Relaxed structures: Pb2Sn2S3Se

In Pb2Sn2S3Se, one Pb atom in 8 was replaced by Ga, Tl or Bi. All runs used one cell of 32 atoms, in which the atoms and the lattice relaxed.

Pb2Sn2S3Se (R-3m), relaxed in SOGGA (VASP):
{"group": "R-3m", "cell": {"a": 4.127, "c": 40.442}, "sites": [["Pb", "6c", 0, 0, 0.1246], ["S", "3b", 0, 0, 0.5], ["S", "6c", 0, 0, 0.2512], ["Se", "3a", 0, 0, 0], ["Sn", "6c", 0, 0, 0.3763]]}

Pb2Sn2S3Se (R-3m), relaxed in r2SCAN+rVV10 (our DFT code):
{"group": "R-3m", "cell": {"a": 4.179, "c": 40.908}, "sites": [["Pb", "6c", 0, 0, 0.1246], ["S", "3b", 0, 0, 0.5], ["S", "6c", 0, 0, 0.2511], ["Se", "3a", 0, 0, 0], ["Sn", "6c", 0, 0, 0.3762]]}

Pb2Sn2S3Se (R-3m), relaxed in HSE06 (our DFT code):
{"group": "R-3m", "cell": {"a": 4.202, "c": 41.184}, "sites": [["Pb", "6c", 0, 0, 0.1247], ["S", "3b", 0, 0, 0.5], ["S", "6c", 0, 0, 0.2509], ["Se", "3a", 0, 0, 0], ["Sn", "6c", 0, 0, 0.3763]]}

Ga substituting for Pb in Pb2Sn2S3Se (R-3m), 1 in 8, relaxed in r2SCAN (our DFT code):
{"group": "R3m", "cell": {"a": 8.361, "c": 41.078}, "sites": [["Ga", "3a", 0, 0, 0.6299], ["Pb", "3a", 0, 0, 0.3746], ["Pb", "9b", 0.0011, 0.5005, 0.6251], ["Pb", "9b", 0.0022, 0.5011, 0.3754], ["S", "3a", 0, 0, 0.2484], ["S", "3a", 0, 0, 0.7504], ["S", "3a", 0, 0, 0.9994], ["S", "9b", 0.1716, 0.3432, 0.0834], ["S", "9b", 0.1721, 0.3443, 0.5814], ["S", "9b", 0.1742, 0.3484, 0.3318], ["Se", "3a", 0, 0, 0.4996], ["Se", "9b", 0.1695, 0.3389, 0.8327], ["Sn", "3a", 0, 0, 0.1265], ["Sn", "3a", 0, 0, 0.8797], ["Sn", "9b", 0.0028, 0.5014, 0.1238], ["Sn", "9b", 0.1669, 0.3339, 0.2104]]}

Ga substituting for Pb in Pb2Sn2S3Se (R-3m), 1 in 8, relaxed in PBEsol (our DFT code):
{"group": "R3m", "cell": {"a": 8.238, "c": 40.598}, "sites": [["Ga", "3a", 0, 0, 0.3757], ["Pb", "3a", 0, 0, 0.627], ["Pb", "9b", 0, 0.5, 0.3752], ["Pb", "9b", 0.1679, 0.3359, 0.9587], ["S", "3a", 0, 0, 0.0001], ["S", "3a", 0, 0, 0.249], ["S", "3a", 0, 0, 0.751], ["S", "9b", 0.0007, 0.5003, 0.2491], ["S", "9b", 0.0066, 0.5033, 0.001], ["S", "9b", 0.1692, 0.3384, 0.0837], ["Se", "3a", 0, 0, 0.5], ["Se", "9b", 0.1673, 0.3345, 0.833], ["Sn", "3a", 0, 0, 0.1215], ["Sn", "3a", 0, 0, 0.8761], ["Sn", "9b", 0.0023, 0.5011, 0.1229], ["Sn", "9b", 0.1668, 0.3335, 0.2096]]}

Ga substituting for Pb in Pb2Sn2S3Se (R-3m), 1 in 8, relaxed in SOGGA (VASP):
{"group": "R3m", "cell": {"a": 8.184, "c": 40.415}, "sites": [["Ga", "3a", 0, 0, 0.3757], ["Pb", "3a", 0, 0, 0.6273], ["Pb", "9b", 0.1667, 0.3334, 0.7087], ["Pb", "9b", 0.1679, 0.3359, 0.9587], ["S", "3a", 0, 0, 0.2489], ["S", "3a", 0, 0, 0.751], ["S", "3a", 0, 0, 0], ["S", "9b", 0.0017, 0.5009, 0.2491], ["S", "9b", 0.0091, 0.5045, 0.0013], ["S", "9b", 0.1704, 0.3409, 0.0835], ["Se", "3a", 0, 0, 0.4999], ["Se", "9b", 0.1675, 0.3349, 0.8329], ["Sn", "3a", 0, 0, 0.1213], ["Sn", "3a", 0, 0, 0.8761], ["Sn", "9b", 0.0026, 0.5013, 0.1229], ["Sn", "9b", 0.1668, 0.3336, 0.2096]]}

Ga substituting for Pb in Pb2Sn2S3Se (R-3m), 1 in 8, relaxed in r2SCAN+rVV10 (our DFT code):
{"group": "R3m", "cell": {"a": 8.302, "c": 40.854}, "sites": [["Ga", "3a", 0, 0, 0.6276], ["Pb", "3a", 0, 0, 0.3739], ["Pb", "9b", 0.0001, 0.5, 0.625], ["Pb", "9b", 0.0018, 0.5009, 0.3751], ["S", "3a", 0, 0, 0.2488], ["S", "3a", 0, 0, 0.7509], ["S", "3a", 0, 0, 0.9999], ["S", "9b", 0.1689, 0.3379, 0.5819], ["S", "9b", 0.1694, 0.3389, 0.0837], ["S", "9b", 0.1722, 0.3444, 0.3319], ["Se", "3a", 0, 0, 0.5], ["Se", "9b", 0.168, 0.336, 0.833], ["Sn", "3a", 0, 0, 0.1253], ["Sn", "3a", 0, 0, 0.8792], ["Sn", "9b", 0.0009, 0.5005, 0.1239], ["Sn", "9b", 0.1677, 0.3353, 0.2104]]}

Ga substituting for Pb in Pb2Sn2S3Se (R-3m), 1 in 8, relaxed in HSE06 (our DFT code):
{"group": "R3m", "cell": {"a": 8.348, "c": 41.134}, "sites": [["Ga", "3a", 0, 0, 0.3729], ["Pb", "3a", 0, 0, 0.6262], ["Pb", "9b", 0.1674, 0.3348, 0.7085], ["Pb", "9b", 0.1684, 0.3367, 0.9585], ["S", "3a", 0, 0, 0.0005], ["S", "3a", 0, 0, 0.2499], ["S", "3a", 0, 0, 0.7516], ["S", "9b", 0.0062, 0.5031, 0.2489], ["S", "9b", 0.0084, 0.5042, 0.0003], ["S", "9b", 0.0132, 0.5066, 0.7513], ["Se", "3a", 0, 0, 0.5005], ["Se", "9b", 0.0048, 0.5024, 0.5], ["Sn", "3a", 0, 0, 0.1199], ["Sn", "3a", 0, 0, 0.8737], ["Sn", "9b", 0.1678, 0.3357, 0.4571], ["Sn", "9b", 0.169, 0.338, 0.2103]]}

Ga substituting for Pb in Pb2Sn2S3Se (R-3m), 1 in 8, relaxed in LDA (CP2K):
{"group": "R3m", "cell": {"a": 8.136, "c": 40.145}, "sites": [["Ga", "3a", 0, 0, 0.6248], ["Pb", "3a", 0, 0, 0.3726], ["Pb", "9b", 0.0021, 0.501, 0.3744], ["Pb", "9b", 0.1667, 0.3335, 0.9585], ["S", "3a", 0, 0, 0.2497], ["S", "3a", 0, 0, 0.7504], ["S", "3a", 0, 0, 0], ["S", "9b", 0.0058, 0.5029, 0.2503], ["S", "9b", 0.1673, 0.3345, 0.0836], ["S", "9b", 0.1705, 0.341, 0.3323], ["Se", "3a", 0, 0, 0.5001], ["Se", "9b", 0.001, 0.5005, 0.5002], ["Sn", "3a", 0, 0, 0.1237], ["Sn", "3a", 0, 0, 0.879], ["Sn", "9b", 0.0001, 0.5001, 0.1235], ["Sn", "9b", 0.1677, 0.3354, 0.2106]]}

Tl substituting for Pb in Pb2Sn2S3Se (R-3m), 1 in 8, relaxed in r2SCAN (our DFT code):
{"group": "R3m", "cell": {"a": 8.398, "c": 41.207}, "sites": [["Pb", "3a", 0, 0, 0.3746], ["Pb", "9b", 0.0024, 0.5012, 0.6247], ["Pb", "9b", 0.0031, 0.5015, 0.3751], ["S", "3a", 0, 0, 0.2478], ["S", "3a", 0, 0, 0.7503], ["S", "3a", 0, 0, 0.9993], ["S", "9b", 0.0072, 0.5036, 0.7527], ["S", "9b", 0.0084, 0.5042, 0.002], ["S", "9b", 0.1779, 0.3558, 0.5809], ["Se", "3a", 0, 0, 0.4991], ["Se", "9b", 0.1686, 0.3371, 0.8335], ["Sn", "3a", 0, 0, 0.1239], ["Sn", "3a", 0, 0, 0.8776], ["Sn", "9b", 0.0029, 0.5014, 0.1237], ["Sn", "9b", 0.0055, 0.5028, 0.8755], ["Tl", "3a", 0, 0, 0.6231]]}

Tl substituting for Pb in Pb2Sn2S3Se (R-3m), 1 in 8, relaxed in PBEsol (our DFT code):
{"group": "R3m", "cell": {"a": 8.288, "c": 40.73}, "sites": [["Pb", "3a", 0, 0, 0.6249], ["Pb", "9b", 0.0004, 0.5002, 0.3751], ["Pb", "9b", 0.1671, 0.3343, 0.9582], ["S", "3a", 0, 0, 0.0001], ["S", "3a", 0, 0, 0.249], ["S", "3a", 0, 0, 0.751], ["S", "9b", 0.0141, 0.5071, 0.7525], ["S", "9b", 0.1694, 0.3387, 0.5816], ["S", "9b", 0.1707, 0.3414, 0.3321], ["Se", "3a", 0, 0, 0.5], ["Se", "9b", 0.0017, 0.5009, 0.5003], ["Sn", "3a", 0, 0, 0.123], ["Sn", "3a", 0, 0, 0.8761], ["Sn", "9b", 0, 0.5, 0.8763], ["Sn", "9b", 0.167, 0.334, 0.4571], ["Tl", "3a", 0, 0, 0.3762]]}

Tl substituting for Pb in Pb2Sn2S3Se (R-3m), 1 in 8, relaxed in SOGGA (VASP):
{"group": "R3m", "cell": {"a": 8.241, "c": 40.504}, "sites": [["Pb", "3a", 0, 0, 0.3753], ["Pb", "9b", 0.0009, 0.5004, 0.3751], ["Pb", "9b", 0.1669, 0.3337, 0.9581], ["S", "3a", 0, 0, 0.2489], ["S", "3a", 0, 0, 0.7511], ["S", "3a", 0, 0, 0], ["S", "9b", 0.0055, 0.5028, 0.7518], ["S", "9b", 0.0078, 0.5039, 0.0012], ["S", "9b", 0.1734, 0.3468, 0.5808], ["Se", "3a", 0, 0, 0.5], ["Se", "9b", 0.1674, 0.3348, 0.8331], ["Sn", "3a", 0, 0, 0.1239], ["Sn", "3a", 0, 0, 0.8768], ["Sn", "9b", 0.0004, 0.5002, 0.8762], ["Sn", "9b", 0.1668, 0.3335, 0.457], ["Tl", "3a", 0, 0, 0.6237]]}

Tl substituting for Pb in Pb2Sn2S3Se (R-3m), 1 in 8, relaxed in r2SCAN+rVV10 (our DFT code):
{"group": "R3m", "cell": {"a": 8.353, "c": 40.946}, "sites": [["Pb", "3a", 0, 0, 0.625], ["Pb", "9b", 0.1667, 0.3334, 0.7087], ["Pb", "9b", 0.1673, 0.3346, 0.9584], ["S", "3a", 0, 0, 0.2488], ["S", "3a", 0, 0, 0.7511], ["S", "3a", 0, 0, 0], ["S", "9b", 0.0198, 0.5099, 0.7526], ["S", "9b", 0.1701, 0.3402, 0.581], ["S", "9b", 0.1708, 0.3417, 0.3317], ["Se", "3a", 0, 0, 0.4999], ["Se", "9b", 0.0029, 0.5014, 0.5], ["Sn", "3a", 0, 0, 0.1228], ["Sn", "3a", 0, 0, 0.876], ["Sn", "9b", 0.1668, 0.3337, 0.2098], ["Sn", "9b", 0.1677, 0.3354, 0.4576], ["Tl", "3a", 0, 0, 0.3768]]}

Tl substituting for Pb in Pb2Sn2S3Se (R-3m), 1 in 8, relaxed in LDA (CP2K):
{"group": "R3m", "cell": {"a": 8.186, "c": 40.276}, "sites": [["Pb", "3a", 0, 0, 0.3747], ["Pb", "9b", 0.0005, 0.5003, 0.3751], ["Pb", "9b", 0.1668, 0.3336, 0.9587], ["S", "3a", 0, 0, 0.2494], ["S", "3a", 0, 0, 0.7502], ["S", "3a", 0, 0, 0.9997], ["S", "9b", 0.0053, 0.5026, 0.751], ["S", "9b", 0.0087, 0.5044, 0.0012], ["S", "9b", 0.173, 0.346, 0.5814], ["Se", "3a", 0, 0, 0.4998], ["Se", "9b", 0.1674, 0.3347, 0.8329], ["Sn", "3a", 0, 0, 0.1237], ["Sn", "3a", 0, 0, 0.8773], ["Sn", "9b", 0.0001, 0.5, 0.1236], ["Sn", "9b", 0.0009, 0.5004, 0.8765], ["Tl", "3a", 0, 0, 0.6243]]}

Bi substituting for Pb in Pb2Sn2S3Se (R-3m), 1 in 8, relaxed in r2SCAN (our DFT code):
{"group": "R3m", "cell": {"a": 8.419, "c": 41.34}, "sites": [["Bi", "3a", 0, 0, 0.3777], ["Pb", "3a", 0, 0, 0.6263], ["Pb", "9b", 0.0002, 0.5001, 0.6259], ["Pb", "9b", 0.0023, 0.5012, 0.376], ["S", "3a", 0, 0, 0.2474], ["S", "3a", 0, 0, 0.7497], ["S", "3a", 0, 0, 0.9987], ["S", "9b", 0.1669, 0.3339, 0.333], ["S", "9b", 0.1692, 0.3383, 0.5814], ["S", "9b", 0.1777, 0.3554, 0.0812], ["Se", "3a", 0, 0, 0.4988], ["Se", "9b", 0.1704, 0.3408, 0.832], ["Sn", "3a", 0, 0, 0.1284], ["Sn", "3a", 0, 0, 0.8799], ["Sn", "9b", 0.001, 0.5005, 0.8772], ["Sn", "9b", 0.0016, 0.5008, 0.1244]]}

Bi substituting for Pb in Pb2Sn2S3Se (R-3m), 1 in 8, relaxed in PBEsol (our DFT code):
{"group": "R3m", "cell": {"a": 8.302, "c": 40.729}, "sites": [["Bi", "3a", 0, 0, 0.6241], ["Pb", "3a", 0, 0, 0.3755], ["Pb", "9b", 0.0003, 0.5002, 0.3753], ["Pb", "9b", 0.0004, 0.5002, 0.6245], ["S", "3a", 0, 0, 0.0002], ["S", "3a", 0, 0, 0.2489], ["S", "3a", 0, 0, 0.7513], ["S", "9b", 0.0118, 0.5059, 0.2505], ["S", "9b", 0.1676, 0.3353, 0.0844], ["S", "9b", 0.1707, 0.3413, 0.3324], ["Se", "3a", 0, 0, 0.5], ["Se", "9b", 0.0025, 0.5012, 0.5006], ["Sn", "3a", 0, 0, 0.1229], ["Sn", "3a", 0, 0, 0.8746], ["Sn", "9b", 0.0001, 0.5001, 0.8763], ["Sn", "9b", 0.0005, 0.5003, 0.1235]]}

Bi substituting for Pb in Pb2Sn2S3Se (R-3m), 1 in 8, relaxed in SOGGA (VASP):
{"group": "R3m", "cell": {"a": 8.25, "c": 40.558}, "sites": [["Bi", "3a", 0, 0, 0.3757], ["Pb", "3a", 0, 0, 0.6244], ["Pb", "9b", 0, 0.5, 0.6246], ["Pb", "9b", 0.1668, 0.3336, 0.7088], ["S", "3a", 0, 0, 0.2486], ["S", "3a", 0, 0, 0.7513], ["S", "3a", 0, 0, 0.9999], ["S", "9b", 0.0025, 0.5012, 0.2489], ["S", "9b", 0.0086, 0.5043, 0.0011], ["S", "9b", 0.1718, 0.3436, 0.0832], ["Se", "3a", 0, 0, 0.5001], ["Se", "9b", 0.1677, 0.3354, 0.8329], ["Sn", "3a", 0, 0, 0.1247], ["Sn", "3a", 0, 0, 0.8767], ["Sn", "9b", 0.1667, 0.3335, 0.457], ["Sn", "9b", 0.1669, 0.3337, 0.2097]]}

Bi substituting for Pb in Pb2Sn2S3Se (R-3m), 1 in 8, relaxed in r2SCAN+rVV10 (our DFT code):
{"group": "R3m", "cell": {"a": 8.371, "c": 40.993}, "sites": [["Bi", "3a", 0, 0, 0.6232], ["Pb", "3a", 0, 0, 0.3746], ["Pb", "9b", 0.0007, 0.5003, 0.3747], ["Pb", "9b", 0.1669, 0.3337, 0.9576], ["S", "3a", 0, 0, 0.0005], ["S", "3a", 0, 0, 0.2494], ["S", "3a", 0, 0, 0.7517], ["S", "9b", 0.0014, 0.5007, 0.7516], ["S", "9b", 0.0181, 0.509, 0.2514], ["S", "9b", 0.1684, 0.3369, 0.3331], ["Se", "3a", 0, 0, 0.5004], ["Se", "9b", 0.0051, 0.5026, 0.501], ["Sn", "3a", 0, 0, 0.1214], ["Sn", "3a", 0, 0, 0.8727], ["Sn", "9b", 0.0005, 0.5003, 0.1232], ["Sn", "9b", 0.1668, 0.3337, 0.2093]]}

Bi substituting for Pb in Pb2Sn2S3Se (R-3m), 1 in 8, relaxed in HSE06 (our DFT code):
{"group": "R3m", "cell": {"a": 8.39, "c": 41.734}, "sites": [["Bi", "3a", 0, 0, 0.3778], ["Pb", "3a", 0, 0, 0.6262], ["Pb", "9b", 0.0048, 0.5024, 0.6257], ["Pb", "9b", 0.007, 0.5035, 0.3755], ["S", "3a", 0, 0, 0.2452], ["S", "3a", 0, 0, 0.7467], ["S", "3a", 0, 0, 0.9965], ["S", "9b", 0.1688, 0.3376, 0.3341], ["S", "9b", 0.172, 0.3441, 0.5828], ["S", "9b", 0.1807, 0.3615, 0.0821], ["Se", "3a", 0, 0, 0.4966], ["Se", "9b", 0.1723, 0.3445, 0.833], ["Sn", "3a", 0, 0, 0.1291], ["Sn", "3a", 0, 0, 0.8809], ["Sn", "9b", 0.0082, 0.5041, 0.8767], ["Sn", "9b", 0.0084, 0.5042, 0.1238]]}

Bi substituting for Pb in Pb2Sn2S3Se (R-3m), 1 in 8, relaxed in LDA (CP2K):
{"group": "R3m", "cell": {"a": 8.202, "c": 40.34}, "sites": [["Bi", "3a", 0, 0, 0.3757], ["Pb", "3a", 0, 0, 0.6249], ["Pb", "9b", 0.0002, 0.5001, 0.6251], ["Pb", "9b", 0.1667, 0.3334, 0.7086], ["S", "3a", 0, 0, 0.2491], ["S", "3a", 0, 0, 0.7504], ["S", "3a", 0, 0, 0.9996], ["S", "9b", 0.0016, 0.5008, 0.2493], ["S", "9b", 0.0053, 0.5027, 0.0004], ["S", "9b", 0.1702, 0.3404, 0.0826], ["Se", "3a", 0, 0, 0.4999], ["Se", "9b", 0.1675, 0.3349, 0.8328], ["Sn", "3a", 0, 0, 0.125], ["Sn", "3a", 0, 0, 0.8773], ["Sn", "9b", 0.167, 0.334, 0.2102], ["Sn", "9b", 0.1671, 0.3341, 0.4571]]}
